Relaxed structures: CaCuZnAl

In CaCuZnAl, every Ca atom was replaced by Y or Ba. Each began in the structure of CaCuZnAl, and the atoms and the lattice relaxed within its symmetry.

CaCuZnAl (R3m), relaxed in vdW-DF3-opt2 (Quantum ESPRESSO):
{"group": "R3m", "cell": {"a": 4.253, "c": 14.935}, "sites": [["Al", "3a", 0, 0, 0.5177], ["Ca", "3a", 0, 0, 0.0001], ["Cu", "3a", 0, 0, 0.1947], ["Zn", "3a", 0, 0, 0.797]]}

CaCuZnAl (R3m), relaxed in LDA (GPAW):
{"group": "R3m", "cell": {"a": 4.191, "c": 14.854}, "sites": [["Al", "3a", 0, 0, 0.4833], ["Ca", "3a", 0, 0, 0.9995], ["Cu", "3a", 0, 0, 0.808], ["Zn", "3a", 0, 0, 0.1997]]}

CaCuZnAl (R3m), relaxed in MS2 (GPAW):
{"group": "R3m", "cell": {"a": 4.25, "c": 15.309}, "sites": [["Al", "3a", 0, 0, 0.5156], ["Ca", "3a", 0, 0, 0.0004], ["Cu", "3a", 0, 0, 0.1915], ["Zn", "3a", 0, 0, 0.802]]}

CaCuZnAl (R3m), relaxed in HSE06 (our DFT code):
{"group": "R3m", "cell": {"a": 4.311, "c": 15.379}, "sites": [["Al", "3a", 0, 0, 0.5154], ["Ca", "3a", 0, 0, 0.0003], ["Cu", "3a", 0, 0, 0.1913], ["Zn", "3a", 0, 0, 0.8025]]}

YCuZnAl (R3m), relaxed in PBEsol (our DFT code):
{"group": "R3m", "cell": {"a": 4.202, "c": 14.187}, "sites": [["Al", "3a", 0, 0, 0.5142], ["Cu", "3a", 0, 0, 0.2056], ["Y", "3a", 0, 0, 0.0009], ["Zn", "3a", 0, 0, 0.7888]]}

YCuZnAl (R3m), relaxed in LDA (GPAW):
{"group": "R3m", "cell": {"a": 4.169, "c": 13.859}, "sites": [["Al", "3a", 0, 0, 0.5131], ["Cu", "3a", 0, 0, 0.2071], ["Y", "3a", 0, 0, 0.0012], ["Zn", "3a", 0, 0, 0.7881]]}

YCuZnAl (R3m), relaxed in MS2 (GPAW):
{"group": "R3m", "cell": {"a": 4.202, "c": 14.415}, "sites": [["Al", "3a", 0, 0, 0.4858], ["Cu", "3a", 0, 0, 0.7959], ["Y", "3a", 0, 0, 0.9992], ["Zn", "3a", 0, 0, 0.2096]]}

YCuZnAl (R3m), relaxed in HSE06 (our DFT code):
{"group": "R3m", "cell": {"a": 4.243, "c": 14.621}, "sites": [["Al", "3a", 0, 0, 0.4845], ["Cu", "3a", 0, 0, 0.7966], ["Y", "3a", 0, 0, 0.9993], ["Zn", "3a", 0, 0, 0.21]]}

BaCuZnAl (R3m), relaxed in vdW-DF3-opt2 (Quantum ESPRESSO):
{"group": "R3m", "cell": {"a": 4.334, "c": 17.277}, "sites": [["Al", "3a", 0, 0, 0.4898], ["Ba", "3a", 0, 0, 0.9988], ["Cu", "3a", 0, 0, 0.8112], ["Zn", "3a", 0, 0, 0.1907]]}

BaCuZnAl (R3m), relaxed in LDA (GPAW):
{"group": "R3m", "cell": {"a": 4.263, "c": 17.144}, "sites": [["Al", "3a", 0, 0, 0.5095], ["Ba", "3a", 0, 0, 0.0015], ["Cu", "3a", 0, 0, 0.1865], ["Zn", "3a", 0, 0, 0.812]]}

BaCuZnAl (R3m), relaxed in MS2 (GPAW):
{"group": "R3m", "cell": {"a": 4.334, "c": 17.509}, "sites": [["Al", "3a", 0, 0, 0.49], ["Ba", "3a", 0, 0, 0.9987], ["Cu", "3a", 0, 0, 0.8142], ["Zn", "3a", 0, 0, 0.1876]]}

BaCuZnAl (R3m), relaxed in HSE06 (our DFT code):
{"group": "R3m", "cell": {"a": 4.405, "c": 17.635}, "sites": [["Al", "3a", 0, 0, 0.4911], ["Ba", "3a", 0, 0, 0.9986], ["Cu", "3a", 0, 0, 0.8138], ["Zn", "3a", 0, 0, 0.187]]}

YCuZnAl (R3m), held on the lattice of CaCuZnAl, relaxed in r2SCAN (our DFT code):
{"group": "R3m", "cell": {"a": 4.26, "c": 15.306}, "sites": [["Al", "3a", 0, 0, 0.5186], ["Cu", "3a", 0, 0, 0.1985], ["Y", "3a", 0, 0, 0.9999], ["Zn", "3a", 0, 0, 0.7925]]}

YCuZnAl (R3m), held on the lattice of CaCuZnAl, relaxed in PBEsol (our DFT code):
{"group": "R3m", "cell": {"a": 4.241, "c": 15.083}, "sites": [["Al", "3a", 0, 0, 0.4818], ["Cu", "3a", 0, 0, 0.8001], ["Y", "3a", 0, 0, 0.9999], ["Zn", "3a", 0, 0, 0.2087]]}

YCuZnAl (R3m), held on the lattice of CaCuZnAl, relaxed in LDA (GPAW):
{"group": "R3m", "cell": {"a": 4.191, "c": 14.856}, "sites": [["Al", "3a", 0, 0, 0.5174], ["Cu", "3a", 0, 0, 0.2004], ["Y", "3a", 0, 0, 0.0006], ["Zn", "3a", 0, 0, 0.7912]]}

YCuZnAl (R3m), held on the lattice of CaCuZnAl, relaxed in MS2 (GPAW):
{"group": "R3m", "cell": {"a": 4.25, "c": 15.306}, "sites": [["Al", "3a", 0, 0, 0.4824], ["Cu", "3a", 0, 0, 0.8007], ["Y", "3a", 0, 0, 0], ["Zn", "3a", 0, 0, 0.2074]]}

YCuZnAl (R3m), held on the lattice of CaCuZnAl, relaxed in HSE06 (our DFT code):
{"group": "R3m", "cell": {"a": 4.311, "c": 15.381}, "sites": [["Al", "3a", 0, 0, 0.519], ["Cu", "3a", 0, 0, 0.199], ["Y", "3a", 0, 0, 0.9997], ["Zn", "3a", 0, 0, 0.7918]]}
